Relaxed structures: Lu2O3

In Lu2O3, one O atom in 18 (site 2 of 5) was replaced by P or S. All runs used one cell of 30 atoms, in which the atoms and the lattice relaxed.

Lu2O3 (C2/m), relaxed in HSE06:
{"group": "C2/m", "cell": {"a": 13.792, "b": 3.399, "c": 8.439, "beta": 100.44}, "sites": [["Lu", "4i", 0.0319, 0.5, 0.8147], ["Lu", "4i", 0.1355, 0, 0.4871], ["Lu", "4i", 0.1914, 0, 0.1372], ["O", "2a", 0, 0, 0], ["O", "4i", 0.0306, 0, 0.6573], ["O", "4i", 0.1272, 0.5, 0.2806], ["O", "4i", 0.1743, 0.5, 0.968], ["O", "4i", 0.2082, 0.5, 0.6219]]}

Lu2O3 (C2/m), relaxed in PBE0:
{"group": "C2/m", "cell": {"a": 13.791, "b": 3.4, "c": 8.439, "beta": 100.43}, "sites": [["Lu", "4i", 0.032, 0.5, 0.8147], ["Lu", "4i", 0.1355, 0, 0.4871], ["Lu", "4i", 0.1914, 0, 0.1372], ["O", "2a", 0, 0, 0], ["O", "4i", 0.0306, 0, 0.6573], ["O", "4i", 0.1272, 0.5, 0.2807], ["O", "4i", 0.1743, 0.5, 0.968], ["O", "4i", 0.2082, 0.5, 0.622]]}

P substituting for O (site 2 of 5) in Lu2O3 (C2/m), 1 in 18, spin-polarized, relaxed in HSE06 (doubtful: the result may have an error that comes from the set-up or the analysis):
30
Lattice="-0.043 -6.8149 0.2124 7.2603 1.7471 -0.134 -1.666 3.139 8.2095" pbc="T T T"
O 0.046 -3.422 0.176
O 4.663 0.038 0.28
O 4.652 -3.389 0.356
Lu 2.554 -3.392 1.145
Lu 2.586 0.065 1.126
Lu 6.493 0.009 1.493
Lu 6.441 -3.38 1.66
O 1.316 -5.045 2.374
O 1.386 -1.704 2.388
O 5.844 -1.595 2.676
O 6.296 1.721 2.758
O 3.574 0.16 3.047
O 3.619 -3.497 3.184
Lu 1.644 -3.614 4.121
Lu 4.111 -1.549 4.119
Lu 1.002 -0.11 4.135
Lu 4.597 1.715 4.212
P -0.725 -3.956 5.007
O 2.132 1.492 5.074
O 2.117 -1.762 5.169
O -0.646 -0.328 5.581
O 4.226 -0.159 5.969
O 4.136 3.048 6.001
Lu -1.011 -1.986 6.901
Lu -1.054 1.333 6.922
Lu 2.963 1.432 7.084
Lu 3.035 -1.982 7.226
O 0.9 -1.989 8.017
O 0.876 1.443 7.96
O 5.474 -1.934 8.268

P substituting for O (site 2 of 5) in Lu2O3 (C2/m), 1 in 18, spin-polarized, relaxed in PBEsol (doubtful: the result may have an error that comes from the set-up or the analysis):
30
Lattice="-0.0495 -6.7522 0.2073 7.1988 1.7386 -0.1247 -1.64 3.1126 8.1448" pbc="T T T"
O 0.038 -3.406 0.171
O 4.62 0.04 0.293
O 4.61 -3.354 0.369
Lu 2.53 -3.365 1.142
Lu 2.552 0.057 1.116
Lu 6.442 0.029 1.483
Lu 6.387 -3.332 1.65
O 1.308 -5.002 2.363
O 1.381 -1.686 2.368
O 5.799 -1.558 2.672
O 6.241 1.72 2.74
O 3.531 0.167 3.03
O 3.589 -3.454 3.156
Lu 1.614 -3.548 4.09
Lu 4.072 -1.527 4.103
Lu 0.999 -0.069 4.083
Lu 4.556 1.715 4.188
P -0.728 -3.969 4.948
O 2.144 1.504 5.035
O 2.077 -1.719 5.139
O -0.639 -0.336 5.522
O 4.191 -0.167 5.935
O 4.106 3.046 5.962
Lu -0.98 -1.998 6.822
Lu -1.032 1.306 6.869
Lu 2.954 1.426 7.041
Lu 3.011 -1.953 7.17
O 0.902 -1.971 7.948
O 0.886 1.425 7.888
O 5.452 -1.911 8.216

P substituting for O (site 2 of 5) in Lu2O3 (C2/m), 1 in 18, spin-polarized, relaxed in r2SCAN (doubtful: the result may have an error that comes from the set-up or the analysis):
30
Lattice="-0.0429 -6.787 0.1957 7.2384 1.74 -0.1248 -1.6558 3.1456 8.185" pbc="T T T"
O 0.036 -3.412 0.162
O 4.645 0.042 0.287
O 4.64 -3.377 0.353
Lu 2.551 -3.382 1.138
Lu 2.57 0.059 1.122
Lu 6.481 0.023 1.482
Lu 6.416 -3.357 1.656
O 1.31 -5.027 2.364
O 1.385 -1.705 2.373
O 5.801 -1.573 2.644
O 6.273 1.716 2.759
O 3.536 0.157 3.051
O 3.621 -3.484 3.162
Lu 1.644 -3.581 4.098
Lu 4.11 -1.547 4.109
Lu 1.015 -0.09 4.107
Lu 4.58 1.7 4.211
P -0.707 -3.915 4.985
O 2.11 -1.738 5.149
O 2.137 1.502 5.067
O -0.633 -0.311 5.556
O 4.217 -0.14 5.947
O 4.128 3.065 5.98
Lu -1 -1.965 6.871
Lu -1.04 1.342 6.89
Lu 2.965 1.449 7.071
Lu 3.026 -1.95 7.192
O 0.882 1.453 7.929
O 0.902 -1.96 7.98
O 5.475 -1.908 8.241

P substituting for O (site 2 of 5) in Lu2O3 (C2/m), 1 in 18, spin-polarized, relaxed in PBE0 (doubtful: the result may have an error that comes from the set-up or the analysis):
30
Lattice="-0.0436 -6.8135 0.2105 7.2592 1.7474 -0.133 -1.6648 3.1406 8.2119" pbc="T T T"
O 0.044 -3.423 0.176
O 4.662 0.037 0.28
O 4.65 -3.388 0.355
Lu 2.554 -3.392 1.144
Lu 2.584 0.063 1.126
Lu 6.489 0.01 1.496
Lu 6.44 -3.378 1.656
O 1.316 -5.045 2.375
O 1.385 -1.704 2.389
O 5.85 -1.597 2.682
O 6.294 1.724 2.76
O 3.578 0.159 3.045
O 3.618 -3.493 3.183
Lu 1.639 -3.606 4.117
Lu 4.113 -1.548 4.121
Lu 1.001 -0.103 4.135
Lu 4.593 1.717 4.213
P -0.724 -3.957 5.011
O 2.139 1.497 5.07
O 2.115 -1.757 5.169
O -0.646 -0.326 5.582
O 4.225 -0.159 5.972
O 4.136 3.052 6.004
Lu -1.01 -1.985 6.9
Lu -1.055 1.332 6.926
Lu 2.962 1.434 7.084
Lu 3.034 -1.979 7.226
O 0.9 -1.987 8.018
O 0.876 1.444 7.961
O 5.475 -1.931 8.271

S substituting for O (site 2 of 5) in Lu2O3 (C2/m), 1 in 18, relaxed in HSE06:
30
Lattice="-0.011 -6.8529 0.0428 7.0142 1.7242 -0.1183 -1.6583 3.3723 8.44" pbc="T T T"
O 6.852 -5.131 -0.036
O 0.029 -3.464 0.143
O 4.507 -0.024 0.144
O 4.504 -3.4 0.17
Lu 2.496 -3.437 1.051
Lu 2.48 0.009 1.143
Lu 6.223 -3.427 1.526
Lu 6.087 0.033 1.623
O 1.339 -5.155 2.282
O 1.289 -1.663 2.333
O 6.011 -1.732 2.75
O 6.043 1.786 2.892
O 3.777 0.041 2.95
O 3.498 -3.441 3.104
Lu 1.346 -3.451 3.871
Lu 4.192 -1.666 4.18
Lu 0.948 -0.027 4.204
Lu 4.299 1.71 4.325
O 2.048 1.632 5.008
O 2.059 -1.688 5.067
S -0.495 -3.557 5.563
O -0.664 -0.055 5.73
O 4 0.007 6.023
O 3.941 3.312 6.041
Lu -1.068 -1.683 7.112
Lu 2.733 1.664 7.147
Lu 2.871 -1.777 7.211
Lu -1.151 1.56 7.186
O 0.847 -1.773 8.147
O 0.784 1.651 8.157

S substituting for O (site 2 of 5) in Lu2O3 (C2/m), 1 in 18, relaxed in PBEsol:
30
Lattice="-0.0116 -6.8018 0.038 6.9413 1.7119 -0.1185 -1.6434 3.3524 8.3791" pbc="T T T"
O 6.764 -5.087 -0.038
O 4.466 -0.031 0.124
O 0.026 -3.443 0.161
O 4.455 -3.364 0.154
Lu 2.464 -3.41 1.043
Lu 2.456 0.004 1.135
Lu 6.148 -3.401 1.515
Lu 5.998 0.032 1.628
O 1.332 -5.13 2.263
O 1.276 -1.637 2.306
O 5.999 -1.724 2.764
O 3.786 0.028 2.905
O 5.979 1.78 2.874
O 3.479 -3.409 3.062
Lu 1.313 -3.418 3.828
Lu 4.164 -1.662 4.17
Lu 0.933 -0.022 4.165
Lu 4.262 1.7 4.294
O 2.031 -1.671 5.021
O 2.027 1.623 4.955
S -0.465 -3.532 5.552
O -0.671 -0.045 5.688
O 3.944 0.005 5.961
O 3.887 3.31 5.966
Lu 2.831 -1.752 7.148
Lu -1.069 -1.665 7.065
Lu 2.685 1.658 7.078
Lu -1.17 1.558 7.156
O 0.837 -1.757 8.085
O 0.766 1.646 8.091

S substituting for O (site 2 of 5) in Lu2O3 (C2/m), 1 in 18, relaxed in r2SCAN:
30
Lattice="-0.0099 -6.8264 0.0336 6.9862 1.7162 -0.1146 -1.6511 3.3705 8.4179" pbc="T T T"
O 6.825 -5.111 -0.035
O 0.021 -3.448 0.148
O 4.49 -0.026 0.137
O 4.486 -3.385 0.164
Lu 2.486 -3.423 1.047
Lu 2.468 0.005 1.141
Lu 6.191 -3.417 1.522
Lu 6.053 0.032 1.621
O 1.335 -5.142 2.271
O 1.285 -1.653 2.316
O 6.008 -1.729 2.754
O 3.776 0.035 2.936
O 6.018 1.778 2.89
O 3.497 -3.425 3.082
Lu 1.331 -3.431 3.846
Lu 4.188 -1.666 4.18
Lu 0.946 -0.02 4.185
Lu 4.288 1.704 4.315
O 2.052 -1.675 5.044
O 2.042 1.63 4.988
S -0.472 -3.524 5.56
O -0.662 -0.041 5.713
O 3.979 0.012 6.003
O 3.924 3.321 6.011
Lu -1.069 -1.662 7.098
Lu 2.717 1.669 7.12
Lu 2.853 -1.756 7.18
Lu -1.155 1.569 7.172
O 0.844 -1.753 8.119
O 0.779 1.655 8.128

S substituting for O (site 2 of 5) in Lu2O3 (C2/m), 1 in 18, relaxed in PBE0:
30
Lattice="-0.0108 -6.8517 0.0414 7.015 1.7236 -0.1185 -1.6593 3.3734 8.4406" pbc="T T T"
O 6.853 -5.131 -0.038
O 0.027 -3.463 0.144
O 4.508 -0.025 0.143
O 4.505 -3.4 0.169
Lu 2.495 -3.437 1.052
Lu 2.482 0.008 1.143
Lu 6.223 -3.425 1.524
Lu 6.09 0.033 1.619
O 1.338 -5.152 2.283
O 1.29 -1.663 2.331
O 6.011 -1.731 2.75
O 6.047 1.786 2.892
O 3.774 0.042 2.952
O 3.499 -3.44 3.103
Lu 1.349 -3.45 3.873
Lu 4.192 -1.664 4.18
Lu 0.948 -0.026 4.202
Lu 4.303 1.711 4.324
O 2.045 1.631 5.009
O 2.059 -1.688 5.068
S -0.496 -3.552 5.561
O -0.665 -0.053 5.731
O 3.999 0.009 6.022
O 3.94 3.313 6.039
Lu -1.068 -1.681 7.113
Lu 2.732 1.664 7.146
Lu 2.87 -1.775 7.21
Lu -1.152 1.562 7.185
O 0.846 -1.771 8.148
O 0.783 1.652 8.157
